Relaxed structures: AgAlS2

Films of AgAlS2 with (11-20) faces were cut to different thicknesses. Each has the bulk's composition, and bare surfaces. The in-plane lattice was held at the bulk's, and all atoms relaxed.

The (11-20) surface of AgAlS2 (P3m1), 5.2 Å film, relaxed in PBEsol:
12
Lattice="6.7536 0 0 0 6.0547 0 0 0 16.4957" pbc="T T F"
S 5.563 1.242 6.349
S 1.196 5.006 6.415
Ag 3.275 0.502 6.724
Al 6.707 3.119 6.833
Al 6.664 0.12 8.248
S 1.476 1.96 8.248
Ag 2.853 4.195 8.248
S 5.265 4.261 8.248
Al 6.707 3.119 9.663
Ag 3.275 0.502 9.772
S 5.563 1.242 10.147
S 1.196 5.006 10.081

The (11-20) surface of AgAlS2 (P3m1), 8.7 Å film, relaxed in PBEsol:
20
Lattice="6.7536 0 0 0 6.0547 0 0 0 19.9913" pbc="T T F"
S 5.512 1.141 6.262
S 1.089 4.813 6.262
Al 6.678 2.977 6.868
Ag 3.524 1.54 7.493
Ag 3.078 4.414 7.492
Al 6.678 6.004 8.035
S 1.318 1.85 8.303
S 5.284 4.103 8.303
S 5.446 0.984 9.996
Al 6.678 2.977 9.996
S 1.155 4.97 9.996
Ag 3.301 6.003 9.996
S 1.318 1.85 11.688
S 5.284 4.103 11.688
Al 6.678 6.004 11.956
Ag 3.524 1.54 12.499
Ag 3.078 4.414 12.5
Al 6.678 2.977 13.123
S 5.512 1.141 13.729
S 1.089 4.813 13.729

The (11-20) surface of AgAlS2 (P3m1), 12.2 Å film, relaxed in PBEsol:
28
Lattice="6.7536 0 0 0 6.0547 0 0 0 23.487" pbc="T T F"
S 5.532 1.178 6.227
S 1.124 4.81 6.268
Al 6.691 2.999 6.894
Ag 3.519 1.573 7.415
Ag 3.083 4.464 7.593
Al 6.666 6.013 7.966
S 1.338 1.83 8.304
S 5.313 4.11 8.339
S 5.471 0.965 9.937
S 1.267 4.948 9.966
Al 6.688 2.965 10.082
Ag 3.131 0.568 10.193
S 1.36 1.929 11.743
S 5.386 3.979 11.743
Ag 2.986 4.074 11.743
Al 6.686 5.975 11.743
Ag 3.131 0.568 13.294
Al 6.688 2.965 13.405
S 5.471 0.965 13.55
S 1.267 4.948 13.521
S 5.313 4.11 15.148
S 1.338 1.83 15.183
Al 6.666 6.013 15.521
Ag 3.083 4.464 15.894
Ag 3.519 1.573 16.072
Al 6.691 2.999 16.593
S 1.124 4.81 17.219
S 5.532 1.178 17.26

The (11-20) surface of AgAlS2 (P3m1), 15.7 Å film, relaxed in PBEsol:
36
Lattice="6.7536 0 0 0 6.0547 0 0 0 26.9827" pbc="T T F"
S 5.52 1.155 6.179
S 1.123 4.751 6.197
Al 6.692 2.956 6.874
Ag 3.536 1.513 7.443
Ag 3.087 4.39 7.503
Al 6.68 5.978 7.861
S 1.336 1.778 8.275
S 5.308 4.103 8.295
S 5.472 0.957 9.874
S 1.25 4.899 9.916
Al 6.68 2.963 10.064
Ag 3.261 1.316 10.592
Ag 3.078 4.31 11.391
Al 6.686 5.946 11.673
S 1.266 1.893 11.761
S 5.392 3.958 11.763
Ag 3.107 0.528 13.491
S 5.45 0.909 13.491
Al 6.65 2.942 13.491
S 1.28 4.928 13.491
S 1.266 1.893 15.222
S 5.392 3.958 15.22
Al 6.686 5.946 15.309
Ag 3.078 4.31 15.592
Ag 3.261 1.316 16.391
Al 6.68 2.963 16.918
S 5.472 0.957 17.108
S 1.25 4.899 17.066
S 1.336 1.778 18.708
S 5.308 4.103 18.687
Al 6.68 5.978 19.121
Ag 3.536 1.513 19.54
Ag 3.087 4.39 19.479
Al 6.692 2.956 20.109
S 5.52 1.155 20.803
S 1.123 4.751 20.785
